LaPdO4 (P-1)

LaPdO4 was modelled from LaNiO4 (P-1) by replacing Ni by Pd.

Method
The geometry is from PBEsol (GPAW, 800 eV cutoff) under symmetry constraints. Values from the machine-learned potential PET-OMat-S follow a separate relaxation.

Computing times, on virtual CPUs of a shared AMD EPYC server
Method | k-points | One run
PBEsol (GPAW) | 10×10×7 | 9.1 min on 8 CPUs
PET-OMat-S | n/a | under 1 s on 1 CPU
PBEsol+DMFT (w2dynamics) | 10×10×6 | not given
One run is the wall time to compute the 6-atom cell from scratch, at fixed geometry with those k-points, plus any analysis of its bands, orbitals and charges, which differs between methods. DMFT's k-points and times are for primitive cells, which can have fewer atoms, and one run covers its bands and all the iterations of its loop.

A machine-learned potential finds that this structure, once disturbed, distorts and gains at least 10 meV per atom. The density of states is a broadened average over interpolated bands, and can be 20% or more from the value at the Fermi level itself.

Properties
Property | Method and value
Formation energy (eV/atom) | PBEsol gives −1.542
Volume per atom (Å³) | PBEsol gives 13.77, PET-OMat-S gives 14.33
Bulk modulus (GPa) | PET-OMat-S gives 88
Density of states at E_F (states/eV per atom) | PBEsol gives 0.62

It has no band gap in PBEsol, and the states at the Fermi level are mainly Pd d and O p. Dynamical mean-field theory (PBEsol+DMFT in w2dynamics; U = 5.2 eV and J = 0.7 eV on Pd d; a static U of 8 eV on O p; no 4f states) describes the paramagnet at 600 K. Such results depend on U and J, and some true Mott insulators stay metals. The paramagnet is a bad metal, in which d electrons of Pd scatter too strongly to form quasiparticles, so it has no mass enhancement. It has unscreened d moments of up to 0.7 μB.

Stability
At 0 K, PET-OMat-S finds it unstable, with imaginary vibration in a supercell of 48 atoms (down to 59i cm⁻¹).

Structure
The crystal is triclinic (P-1). Its primitive cell in JSON:
{"lattice_angstrom": [[3.9202, -0.1454, 0.0128], [1.6059, 3.6419, 0.099], [1.4565, 1.3619, 5.7339]], "species": ["O", "O", "O", "O", "Pd", "La"], "fractional": [[0.9802, 0.1384, 0.5529], [0.0198, 0.8616, 0.4471], [0.3658, 0.4054, 0.8471], [0.6342, 0.5946, 0.1529], [0.5, 0.5, 0.5], [0.0, 0.0, 0.0]]}